Li3Cr3SiO8 (P2)

The starting structure is Materials Project mp-755028.

Method
VASP relaxed the atoms and the lattice in PBE+U, with PBE PAW potentials (Li_sv, O, Si, Cr_pv), a 520 eV cutoff, Gaussian smearing of 0.05 eV, U = 3.7 eV on Cr d and 5×4×5 k-points along the computed cell's own vectors. r2SCAN was run once at that geometry, with no U, from the same starting spins. Its potential for Cr has the 3p shell in the core. The spins are collinear and spin–orbit coupling is left out, so no moment has an orbital part. An atom's moment is the part within a sphere round it, so the atoms' moments needn't add up to the cell's. In a test, such moments on V to Ni lay typically 0.2 to 0.4 μB from measured ordered moments. In a test, a search of spin orders like the one below ended with antiparallel spins for three in four known antiferromagnets, and with parallel ones for seven in eight ferromagnets.

Computing times, on virtual CPUs of a shared server
Method | k-points | Work | Runs | Total CPU time
PBE+U (VASP) | 5×4×5 | 1 cell of 15 atoms, relaxed | 7 | 48 min
r2SCAN (VASP) | 5×4×5 | 1 cell of 15 atoms, fixed geometry | 1 | 14 min
A total includes any relaxation, mostly from another method's geometry, and further runs for band edges, spin states, other properties or references, whose cells and meshes can differ.

The PBE+U formation energy is against the pure elements, each relaxed by the same method but with no U on Cr. It includes the fitted corrections of Wang et al. (2021) that the Materials Project uses: −0.687 eV for each O and −1.999 eV for each Cr. In a test on known compounds, such values lay typically 0.05 eV per atom from measured enthalpies, and over 0.18 in one case of ten. It doesn't show whether the crystal is stable against other compounds.

Structure
The crystal is monoclinic (P2). Its 15-atom cell in JSON:
{"lattice_angstrom": [[5.034, 0.0, 0.0275], [0.0, 5.7907, 0.0], [-1.5753, 0.0, 4.8762]], "species": ["Li", "Li", "Li", "O", "O", "O", "O", "O", "O", "O", "O", "Si", "Cr", "Cr", "Cr"], "fractional": [[0.0, 0.992, 0.0], [0.5, 0.7349, 0.0], [0.5, 0.2671, 0.0], [0.7292, 0.4997, 0.2932], [0.2708, 0.4997, 0.7068], [0.7687, 0.9988, 0.2711], [0.2313, 0.9988, 0.7289], [0.7162, 0.7345, 0.7064], [0.2838, 0.7345, 0.2936], [0.716, 0.2697, 0.7078], [0.284, 0.2697, 0.2922], [0.5, 0.5009, 0.5], [0.5, 0.0026, 0.5], [0.0, 0.7432, 0.5], [0.0, 0.254, 0.5]]}

Spin moments in μB, in the same order of atoms:
PBE+U: 0.00 0.00 0.00 0.00 0.00 −0.01 −0.01 −0.02 −0.02 0.00 0.00 0.01 2.92 2.93 −2.90
r2SCAN: 0.00 0.00 0.00 0.00 0.00 0.00 0.00 0.00 0.00 0.00 0.00 0.01 2.85 2.86 −2.82

Results
Net spin moment of the 15-atom cell: PBE+U gives 3.00 μB, r2SCAN gives 3.00 μB
Formation energy: PBE+U gives −2.535 eV/atom
Volume: PBE+U gives 9.49 Å³ per atom

In PBE+U the state given has antiparallel spins that don't cancel, and a gap at the computed k-points. Its spins started with sizes of 4 μB on Cr. The crystal was first relaxed from a start with parallel spins, and two other patterns of signs were then tried at that geometry. The lower lay 32 meV per atom of Cr below the first state, so it was relaxed in its turn and is the one given. The first had parallel spins, with a net moment of 9.00 μB for this cell. An order that wasn't tried may lie lower. The relaxation kept the symmetry of the atoms and their starting spins. Any distortions of under 0.02 Å were then averaged out. The crystal started in the space group P2/m and ended in P2. That change may belong to this one state at 0 K, and need not be seen in a sample.